Relaxed structures: BaNiO3

Biaxial strain was applied to BaNiO3 in the (10-10) plane. Positive strain is tensile. The atoms and the rest of the lattice relaxed, so that the only stress is the imposed one.

BaNiO3 (P63/mmc), relaxed in optB86b-vdW (VASP):
{"group": "P6_3/mmc", "cell": {"a": 5.615, "c": 4.8}, "sites": [["Ba", "2c", "1/3", "2/3", 0.25], ["Ni", "2a", 0, 0, 0], ["O", "6h", 0.1495, 0.2989, 0.75]]}

BaNiO3 (P63/mmc), relaxed in vdW-DF-C09 (SIESTA):
{"group": "P6_3/mmc", "cell": {"a": 5.58, "c": 4.78}, "sites": [["Ba", "2c", "1/3", "2/3", 0.25], ["Ni", "2a", 0, 0, 0], ["O", "6h", 0.1504, 0.3007, 0.75]]}

BaNiO3 (P63/mmc), -1.5% biaxial strain in the (10-10) plane, relaxed in r2SCAN (our DFT code):
{"group": "Cmcm", "cell": {"a": 5.564, "b": 9.876, "c": 4.707}, "sites": [["Ba", "4c", 0, 0.3332, 0.75], ["Ni", "4a", 0, 0, 0], ["O", "4c", 0, 0.146, 0.25], ["O", "8g", 0.2238, 0.0733, 0.75]]}

BaNiO3 (P63/mmc), -1.5% biaxial strain in the (10-10) plane, relaxed in PBEsol (our DFT code):
{"group": "Cmcm", "cell": {"a": 5.502, "b": 9.767, "c": 4.706}, "sites": [["Ba", "4c", 0, 0.3333, 0.75], ["Ni", "4a", 0, 0, 0], ["O", "4c", 0, 0.1477, 0.25], ["O", "8g", 0.2265, 0.0743, 0.75]]}

BaNiO3 (P63/mmc), -1.5% biaxial strain in the (10-10) plane, relaxed in optB86b-vdW (VASP):
{"group": "Cmcm", "cell": {"a": 5.531, "b": 9.817, "c": 4.728}, "sites": [["Ba", "4c", 0, 0.3331, 0.75], ["Ni", "4a", 0, 0, 0], ["O", "4c", 0, 0.1488, 0.25], ["O", "8g", 0.228, 0.0748, 0.75]]}

BaNiO3 (P63/mmc), -1.5% biaxial strain in the (10-10) plane, relaxed in r2SCAN+rVV10 (our DFT code):
{"group": "Cmcm", "cell": {"a": 5.532, "b": 9.817, "c": 4.687}, "sites": [["Ba", "4c", 0, 0.3331, 0.75], ["Ni", "4a", 0, 0, 0], ["O", "4c", 0, 0.1469, 0.25], ["O", "8g", 0.2252, 0.0738, 0.75]]}

BaNiO3 (P63/mmc), -1.5% biaxial strain in the (10-10) plane, relaxed in vdW-DF-C09 (SIESTA):
{"group": "Cmcm", "cell": {"a": 5.496, "b": 9.755, "c": 4.709}, "sites": [["Ba", "4c", 0, 0.3331, 0.75], ["Ni", "4a", 0, 0, 0], ["O", "4c", 0, 0.1497, 0.25], ["O", "8g", 0.2294, 0.0752, 0.75]]}

BaNiO3 (P63/mmc), -0.75% biaxial strain in the (10-10) plane, relaxed in r2SCAN (our DFT code):
{"group": "Cmcm", "cell": {"a": 5.607, "b": 9.83, "c": 4.743}, "sites": [["Ba", "4c", 0, 0.3333, 0.75], ["Ni", "4a", 0, 0, 0], ["O", "4c", 0, 0.1464, 0.25], ["O", "8g", 0.2219, 0.0734, 0.75]]}

BaNiO3 (P63/mmc), -0.75% biaxial strain in the (10-10) plane, relaxed in PBEsol (our DFT code):
{"group": "Cmcm", "cell": {"a": 5.544, "b": 9.72, "c": 4.742}, "sites": [["Ba", "4c", 0, 0.3333, 0.75], ["Ni", "4a", 0, 0, 0], ["O", "4c", 0, 0.1481, 0.25], ["O", "8g", 0.2246, 0.0742, 0.75]]}

BaNiO3 (P63/mmc), -0.75% biaxial strain in the (10-10) plane, relaxed in optB86b-vdW (VASP):
{"group": "Cmcm", "cell": {"a": 5.573, "b": 9.77, "c": 4.764}, "sites": [["Ba", "4c", 0, 0.3332, 0.75], ["Ni", "4a", 0, 0, 0], ["O", "4c", 0, 0.1491, 0.25], ["O", "8g", 0.2261, 0.0748, 0.75]]}

BaNiO3 (P63/mmc), -0.75% biaxial strain in the (10-10) plane, relaxed in r2SCAN+rVV10 (our DFT code):
{"group": "Cmcm", "cell": {"a": 5.574, "b": 9.771, "c": 4.723}, "sites": [["Ba", "4c", 0, 0.3332, 0.75], ["Ni", "4a", 0, 0, 0], ["O", "4c", 0, 0.1473, 0.25], ["O", "8g", 0.2234, 0.0738, 0.75]]}

BaNiO3 (P63/mmc), -0.75% biaxial strain in the (10-10) plane, relaxed in vdW-DF-C09 (SIESTA):
{"group": "Cmcm", "cell": {"a": 5.538, "b": 9.71, "c": 4.745}, "sites": [["Ba", "4c", 0, 0.3332, 0.75], ["Ni", "4a", 0, 0, 0], ["O", "4c", 0, 0.15, 0.25], ["O", "8g", 0.2275, 0.0752, 0.75]]}

BaNiO3 (P63/mmc), +0.75% biaxial strain in the (10-10) plane, relaxed in r2SCAN (our DFT code):
{"group": "Cmcm", "cell": {"a": 5.692, "b": 9.742, "c": 4.815}, "sites": [["Ba", "4c", 0, 0.3333, 0.75], ["Ni", "4a", 0, 0, 0], ["O", "4c", 0, 0.1471, 0.25], ["O", "8g", 0.2182, 0.0734, 0.75]]}

BaNiO3 (P63/mmc), +0.75% biaxial strain in the (10-10) plane, relaxed in PBEsol (our DFT code):
{"group": "Cmcm", "cell": {"a": 5.627, "b": 9.63, "c": 4.813}, "sites": [["Ba", "4c", 0, 0.3333, 0.75], ["Ni", "4a", 0, 0, 0], ["O", "4c", 0, 0.1488, 0.25], ["O", "8g", 0.2207, 0.0742, 0.75]]}

BaNiO3 (P63/mmc), +0.75% biaxial strain in the (10-10) plane, relaxed in optB86b-vdW (VASP):
{"group": "Cmcm", "cell": {"a": 5.658, "b": 9.682, "c": 4.836}, "sites": [["Ba", "4c", 0, 0.3334, 0.75], ["Ni", "4a", 0, 0, 0], ["O", "4c", 0, 0.1498, 0.25], ["O", "8g", 0.2223, 0.0747, 0.75]]}

BaNiO3 (P63/mmc), +0.75% biaxial strain in the (10-10) plane, relaxed in r2SCAN+rVV10 (our DFT code):
{"group": "Cmcm", "cell": {"a": 5.658, "b": 9.684, "c": 4.794}, "sites": [["Ba", "4c", 0, 0.3334, 0.75], ["Ni", "4a", 0, 0, 0], ["O", "4c", 0, 0.148, 0.25], ["O", "8g", 0.2196, 0.0738, 0.75]]}

BaNiO3 (P63/mmc), +0.75% biaxial strain in the (10-10) plane, relaxed in vdW-DF-C09 (SIESTA):
{"group": "Cmcm", "cell": {"a": 5.622, "b": 9.623, "c": 4.816}, "sites": [["Ba", "4c", 0, 0.3334, 0.75], ["Ni", "4a", 0, 0, 0], ["O", "4c", 0, 0.1507, 0.25], ["O", "8g", 0.2237, 0.0751, 0.75]]}

BaNiO3 (P63/mmc), +1.5% biaxial strain in the (10-10) plane, relaxed in r2SCAN (our DFT code):
{"group": "Cmcm", "cell": {"a": 5.734, "b": 9.7, "c": 4.851}, "sites": [["Ba", "4c", 0, 0.3333, 0.75], ["Ni", "4a", 0, 0, 0], ["O", "4c", 0, 0.1474, 0.25], ["O", "8g", 0.2164, 0.0733, 0.75]]}

BaNiO3 (P63/mmc), +1.5% biaxial strain in the (10-10) plane, relaxed in PBEsol (our DFT code):
{"group": "Cmcm", "cell": {"a": 5.669, "b": 9.587, "c": 4.849}, "sites": [["Ba", "4c", 0, 0.3333, 0.75], ["Ni", "4a", 0, 0, 0], ["O", "4c", 0, 0.1491, 0.25], ["O", "8g", 0.2188, 0.0741, 0.75]]}

BaNiO3 (P63/mmc), +1.5% biaxial strain in the (10-10) plane, relaxed in optB86b-vdW (VASP):
{"group": "Cmcm", "cell": {"a": 5.7, "b": 9.638, "c": 4.872}, "sites": [["Ba", "4c", 0, 0.3334, 0.75], ["Ni", "4a", 0, 0, 0], ["O", "4c", 0, 0.1502, 0.25], ["O", "8g", 0.2205, 0.0747, 0.75]]}

BaNiO3 (P63/mmc), +1.5% biaxial strain in the (10-10) plane, relaxed in r2SCAN+rVV10 (our DFT code):
{"group": "Cmcm", "cell": {"a": 5.7, "b": 9.642, "c": 4.83}, "sites": [["Ba", "4c", 0, 0.3335, 0.75], ["Ni", "4a", 0, 0, 0], ["O", "4c", 0, 0.1484, 0.25], ["O", "8g", 0.2178, 0.0738, 0.75]]}

BaNiO3 (P63/mmc), +1.5% biaxial strain in the (10-10) plane, relaxed in vdW-DF-C09 (SIESTA):
{"group": "Cmcm", "cell": {"a": 5.663, "b": 9.581, "c": 4.852}, "sites": [["Ba", "4c", 0, 0.3335, 0.75], ["Ni", "4a", 0, 0, 0], ["O", "4c", 0, 0.1511, 0.25], ["O", "8g", 0.2218, 0.0751, 0.75]]}

BaNiO3 (P63/mmc), +1.5% biaxial strain in the (10-10) plane, other dimensions held, relaxed in r2SCAN (our DFT code):
{"group": "Cmcm", "cell": {"a": 5.734, "b": 9.785, "c": 4.851}, "sites": [["Ba", "4c", 0, 0.3332, 0.75], ["Ni", "4a", 0, 0, 0], ["O", "4c", 0, 0.1463, 0.25], ["O", "8g", 0.2165, 0.0729, 0.75]]}

BaNiO3 (P63/mmc), +1.5% biaxial strain in the (10-10) plane, other dimensions held, relaxed in PBEsol (our DFT code):
{"group": "Cmcm", "cell": {"a": 5.669, "b": 9.674, "c": 4.849}, "sites": [["Ba", "4c", 0, 0.3332, 0.75], ["Ni", "4a", 0, 0, 0], ["O", "4c", 0, 0.1479, 0.25], ["O", "8g", 0.2189, 0.0737, 0.75]]}

BaNiO3 (P63/mmc), +1.5% biaxial strain in the (10-10) plane, other dimensions held, relaxed in optB86b-vdW (VASP):
{"group": "Cmcm", "cell": {"a": 5.7, "b": 9.726, "c": 4.872}, "sites": [["Ba", "4c", 0, 0.3333, 0.75], ["Ni", "4a", 0, 0, 0], ["O", "4c", 0, 0.149, 0.25], ["O", "8g", 0.2205, 0.0742, 0.75]]}

BaNiO3 (P63/mmc), +1.5% biaxial strain in the (10-10) plane, other dimensions held, relaxed in r2SCAN+rVV10 (our DFT code):
{"group": "Cmcm", "cell": {"a": 5.7, "b": 9.727, "c": 4.83}, "sites": [["Ba", "4c", 0, 0.3334, 0.75], ["Ni", "4a", 0, 0, 0], ["O", "4c", 0, 0.1472, 0.25], ["O", "8g", 0.2179, 0.0734, 0.75]]}

BaNiO3 (P63/mmc), +1.5% biaxial strain in the (10-10) plane, other dimensions held, relaxed in vdW-DF-C09 (SIESTA):
{"group": "Cmcm", "cell": {"a": 5.663, "b": 9.664, "c": 4.852}, "sites": [["Ba", "4c", 0, 0.3334, 0.75], ["Ni", "4a", 0, 0, 0], ["O", "4c", 0, 0.1499, 0.25], ["O", "8g", 0.2219, 0.0747, 0.75]]}
